Relaxed structures: Cu2Ni3Sn2

Biaxial strain was applied to Cu2Ni3Sn2 in the (001) plane. Positive strain is tensile. Indices refer to the conventional cell of the ordered crystal (C2/m). The atoms and the rest of the lattice relaxed, so that the only stress is the imposed one.

Cu2Ni3Sn2 (C2/m), relaxed in r2SCAN (VASP):
{"group": "C2/m", "cell": {"a": 11.387, "b": 4.027, "c": 4.889, "beta": 101.58}, "sites": [["Cu", "4i", 0.1972, 0, 0.8506], ["Ni", "2a", 0, 0, 0], ["Ni", "4i", 0.2146, 0, 0.3466], ["Sn", "4i", 0.0812, 0.5, 0.3024]]}

Cu2Ni3Sn2 (C2/m), relaxed in PBEsol (GPAW):
{"group": "C2/m", "cell": {"a": 11.296, "b": 4.002, "c": 4.886, "beta": 102.48}, "sites": [["Cu", "4i", 0.1956, 0, 0.8462], ["Ni", "2a", 0, 0, 0], ["Ni", "4i", 0.2148, 0, 0.344], ["Sn", "4i", 0.0798, 0.5, 0.3039]]}

Cu2Ni3Sn2 (C2/m), -1.5% biaxial strain in the (001) plane, relaxed in r2SCAN (VASP):
{"group": "C2/m", "cell": {"a": 11.214, "b": 3.966, "c": 4.967, "beta": 101.37}, "sites": [["Cu", "4i", 0.1972, 0, 0.8524], ["Ni", "2a", 0, 0, 0], ["Ni", "4i", 0.2161, 0, 0.3465], ["Sn", "4i", 0.0789, 0.5, 0.3018]]}

Cu2Ni3Sn2 (C2/m), -1.5% biaxial strain in the (001) plane, relaxed in PBEsol (GPAW):
{"group": "C2/m", "cell": {"a": 11.125, "b": 3.942, "c": 4.971, "beta": 102.51}, "sites": [["Cu", "4i", 0.1959, 0, 0.8481], ["Ni", "2a", 0, 0, 0], ["Ni", "4i", 0.2162, 0, 0.3439], ["Sn", "4i", 0.0772, 0.5, 0.3034]]}

Cu2Ni3Sn2 (C2/m), -0.75% biaxial strain in the (001) plane, relaxed in r2SCAN (VASP):
{"group": "C2/m", "cell": {"a": 11.3, "b": 3.996, "c": 4.925, "beta": 101.42}, "sites": [["Cu", "4i", 0.1971, 0, 0.8515], ["Ni", "2a", 0, 0, 0], ["Ni", "4i", 0.2154, 0, 0.3467], ["Sn", "4i", 0.0801, 0.5, 0.3021]]}

Cu2Ni3Sn2 (C2/m), -0.75% biaxial strain in the (001) plane, relaxed in PBEsol (GPAW):
{"group": "C2/m", "cell": {"a": 11.21, "b": 3.972, "c": 4.926, "beta": 102.45}, "sites": [["Cu", "4i", 0.1957, 0, 0.8471], ["Ni", "2a", 0, 0, 0], ["Ni", "4i", 0.2155, 0, 0.344], ["Sn", "4i", 0.0785, 0.5, 0.3036]]}

Cu2Ni3Sn2 (C2/m), +0.75% biaxial strain in the (001) plane, relaxed in r2SCAN (VASP):
{"group": "C2/m", "cell": {"a": 11.473, "b": 4.057, "c": 4.855, "beta": 101.8}, "sites": [["Cu", "4i", 0.1971, 0, 0.8494], ["Ni", "2a", 0, 0, 0], ["Ni", "4i", 0.214, 0, 0.3463], ["Sn", "4i", 0.0823, 0.5, 0.3028]]}

Cu2Ni3Sn2 (C2/m), +0.75% biaxial strain in the (001) plane, relaxed in PBEsol (GPAW):
{"group": "C2/m", "cell": {"a": 11.382, "b": 4.032, "c": 4.851, "beta": 102.61}, "sites": [["Cu", "4i", 0.1956, 0, 0.8453], ["Ni", "2a", 0, 0, 0], ["Ni", "4i", 0.2142, 0, 0.344], ["Sn", "4i", 0.0809, 0.5, 0.3042]]}

Cu2Ni3Sn2 (C2/m), +1.5% biaxial strain in the (001) plane, relaxed in r2SCAN (VASP):
{"group": "C2/m", "cell": {"a": 11.559, "b": 4.087, "c": 4.826, "beta": 102.09}, "sites": [["Cu", "4i", 0.197, 0, 0.8483], ["Ni", "2a", 0, 0, 0], ["Ni", "4i", 0.2134, 0, 0.346], ["Sn", "4i", 0.0833, 0.5, 0.3031]]}

Cu2Ni3Sn2 (C2/m), +1.5% biaxial strain in the (001) plane, relaxed in PBEsol (GPAW):
{"group": "C2/m", "cell": {"a": 11.466, "b": 4.062, "c": 4.82, "beta": 102.81}, "sites": [["Cu", "4i", 0.1956, 0, 0.8445], ["Ni", "2a", 0, 0, 0], ["Ni", "4i", 0.2136, 0, 0.3439], ["Sn", "4i", 0.082, 0.5, 0.3045]]}

Cu2Ni3Sn2 (C2/m), +1.5% biaxial strain in the (001) plane, other dimensions held, relaxed in r2SCAN (VASP):
{"group": "C2/m", "cell": {"a": 11.559, "b": 4.087, "c": 4.892, "beta": 101.75}, "sites": [["Cu", "4i", 0.1984, 0, 0.8522], ["Ni", "2a", 0, 0, 0], ["Ni", "4i", 0.2138, 0, 0.3479], ["Sn", "4i", 0.083, 0.5, 0.3016]]}

Cu2Ni3Sn2 (C2/m), +1.5% biaxial strain in the (001) plane, other dimensions held, relaxed in PBEsol (GPAW):
{"group": "C2/m", "cell": {"a": 11.466, "b": 4.062, "c": 4.889, "beta": 102.66}, "sites": [["Cu", "4i", 0.1969, 0, 0.8477], ["Ni", "2a", 0, 0, 0], ["Ni", "4i", 0.214, 0, 0.3452], ["Sn", "4i", 0.0816, 0.5, 0.3032]]}
